Relaxed structures: MoSeTe

In a sheet of MoSeTe, every Mo atom was replaced by Ti, Zr or W. Each began in the structure of MoSeTe, and the atoms and the in-plane lattice relaxed within its symmetry.

A sheet of TiSeTe, relaxed in PBE:
3
Lattice="3.6217 0 0 -1.8108 3.1364 0 0 0 16.4565" pbc="T T F"
Se 1.811 1.045 6.569
Ti 0 2.091 8.041
Te 1.811 1.045 9.952

A sheet of ZrSeTe, relaxed in PBE:
3
Lattice="3.8149 0 0 -1.9074 3.3038 0 0 0 16.6081" pbc="T T F"
Se 1.907 1.101 6.561
Zr 0 2.203 8.126
Te 1.907 1.101 10.097

A sheet of ZrSeTe, held on the lattice of MoSeTe, relaxed in PBE:
3
Lattice="3.4369 0 0 -1.7185 2.9765 0 0 0 16.5159" pbc="T T F"
Se 1.718 0.992 6.337
Zr 0 1.984 8.06
Te 1.718 0.992 10.249
